Relaxed structures: Ti3Cu2Ga

Films of Ti3Cu2Ga were cut with (110) or (101) faces. Each has the bulk's composition, and bare surfaces. Indices refer to the conventional cell of the ordered crystal (P4/mmm). On the tetragonal axes of the simpler crystal in which Cu and Ga aren't told apart, (110) is of the type {110} and (101) is of the type {301}. The in-plane lattice was held at the bulk's, and all atoms relaxed.

Ti3Cu2Ga (P4/mmm), relaxed in PBEsol:
{"group": "P4/mmm", "cell": {"a": 2.78, "c": 11.036}, "sites": [["Cu", "2h", 0.5, 0.5, 0.1622], ["Ga", "1d", 0.5, 0.5, 0.5], ["Ti", "1a", 0, 0, 0], ["Ti", "2g", 0, 0, 0.3259]]}

The (110) surface of Ti3Cu2Ga (P4/mmm), 7.9 Å film, relaxed in r2SCAN:
24
Lattice="11.046 0 0 0 3.9732 0 0 0 18.903" pbc="T T F"
Ga 5.523 0 6.361
Ti 0 1.987 6.46
Ti 3.546 1.987 6.481
Ti 7.5 1.987 6.481
Cu 1.776 0 6.711
Cu 9.27 0 6.711
Cu 1.795 1.987 8.433
Ga 5.523 1.987 8.355
Cu 9.251 1.987 8.433
Ti 0 0 8.484
Ti 3.663 0 8.469
Ti 7.383 0 8.469
Ti 0 1.987 10.419
Ti 3.663 1.987 10.434
Ti 7.383 1.987 10.434
Cu 1.795 0 10.47
Ga 5.523 0 10.548
Cu 9.251 0 10.47
Cu 1.776 1.987 12.192
Cu 9.27 1.987 12.192
Ti 0 0 12.443
Ti 3.546 0 12.422
Ti 7.5 0 12.422
Ga 5.523 1.987 12.542

The (110) surface of Ti3Cu2Ga (P4/mmm), 7.9 Å film, relaxed in PBEsol:
24
Lattice="11.0372 0 0 0 3.9307 0 0 0 18.903" pbc="T T F"
Ga 5.519 0 6.376
Ti 0 1.965 6.513
Ti 3.536 1.965 6.508
Ti 7.501 1.965 6.508
Cu 1.782 0 6.741
Cu 9.255 0 6.741
Ga 5.519 1.965 8.358
Ti 0 0 8.507
Ti 3.669 0 8.479
Ti 7.368 0 8.479
Cu 1.809 1.965 8.458
Cu 9.229 1.965 8.458
Cu 1.809 0 10.445
Cu 9.229 0 10.445
Ti 0 1.965 10.396
Ti 3.669 1.965 10.424
Ti 7.368 1.965 10.424
Ga 5.519 0 10.545
Cu 1.782 1.965 12.162
Cu 9.255 1.965 12.162
Ti 0 0 12.391
Ti 3.536 0 12.395
Ti 7.501 0 12.395
Ga 5.519 1.965 12.527

The (101) surface of Ti3Cu2Ga (P4/mmm), 10.8 Å film, relaxed in r2SCAN:
24
Lattice="11.3977 0 0 0 2.8095 0 0 0 22.917" pbc="T T F"
Cu 1.313 1.405 6.576
Ti 7.177 0 6.746
Ga 4.886 1.405 7.203
Ti 10.702 0 7.593
Ti 2.765 0 8.218
Cu 8.596 1.405 8.398
Ti 6.423 0 9.19
Cu 0.729 1.405 9.34
Ga 4.264 1.405 10.052
Ti 10.035 0 10.189
Cu 7.912 1.405 10.952
Ti 2.162 0 11.075
Ti 5.816 0 11.842
Cu 0.066 1.405 11.965
Ti 9.341 0 12.728
Ga 3.714 1.405 12.865
Cu 7.25 1.405 13.577
Ti 1.555 0 13.727
Cu 10.78 1.405 14.519
Ti 5.214 0 14.699
Ti 8.674 0 15.324
Ga 3.092 1.405 15.714
Ti 0.801 0 16.171
Cu 6.666 1.405 16.341

The (101) surface of Ti3Cu2Ga (P4/mmm), 10.8 Å film, relaxed in PBEsol:
24
Lattice="11.3818 0 0 0 2.7794 0 0 0 22.917" pbc="T T F"
Cu 1.301 1.39 6.656
Ti 7.176 0 6.767
Ga 4.881 1.39 7.201
Ti 10.642 0 7.6
Ti 2.784 0 8.261
Cu 8.568 1.39 8.438
Ti 6.413 0 9.206
Cu 0.724 1.39 9.323
Ga 4.269 1.39 10.079
Ti 10.024 0 10.193
Cu 7.895 1.39 10.965
Ti 2.152 0 11.06
Ti 5.815 0 11.857
Cu 0.072 1.39 11.952
Ti 9.325 0 12.724
Ga 3.698 1.39 12.838
Cu 7.243 1.39 13.594
Ti 1.554 0 13.711
Cu 10.781 1.39 14.479
Ti 5.183 0 14.656
Ti 8.707 0 15.317
Ga 3.086 1.39 15.716
Ti 0.791 0 16.15
Cu 6.666 1.39 16.261
